Relaxed structures: Ta2O5

Biaxial strain was applied to Ta2O5 in the (100) plane. Positive strain is tensile. The atoms and the rest of the lattice relaxed, so that the only stress is the imposed one.

Ta2O5 (Pmmn), -0.5% biaxial strain in the (100) plane, relaxed in PBEsol (VASP):
{"group": "Pmmn", "origin": 2, "cell": {"a": 3.859, "b": 12.95, "c": 3.847}, "sites": [["O", "2a", 0.25, 0.25, 0.9994], ["O", "4e", 0.25, 0.0991, 0.4991], ["O", "4e", 0.25, 0.5655, 0.0002], ["Ta", "4e", 0.25, 0.1033, 0.9977]]}

Ta2O5 (Pmmn), +0.5% biaxial strain in the (100) plane, relaxed in PBEsol (VASP):
{"group": "Pmmn", "origin": 2, "cell": {"a": 3.829, "b": 13.08, "c": 3.886}, "sites": [["O", "2a", 0.25, 0.25, 0.9946], ["O", "4e", 0.25, 0.1015, 0.4927], ["O", "4e", 0.25, 0.5642, 0.0022], ["Ta", "4e", 0.25, 0.1043, 0.9797]]}

Ta2O5 (Pmmn), +1% biaxial strain in the (100) plane, other dimensions held, relaxed in PBEsol (VASP):
{"group": "Pmmn", "origin": 2, "cell": {"a": 3.845, "b": 13.145, "c": 3.905}, "sites": [["O", "2a", 0.25, 0.25, 0.9941], ["O", "4e", 0.25, 0.1018, 0.4924], ["O", "4e", 0.25, 0.564, 0.0022], ["Ta", "4e", 0.25, 0.1043, 0.9738]]}
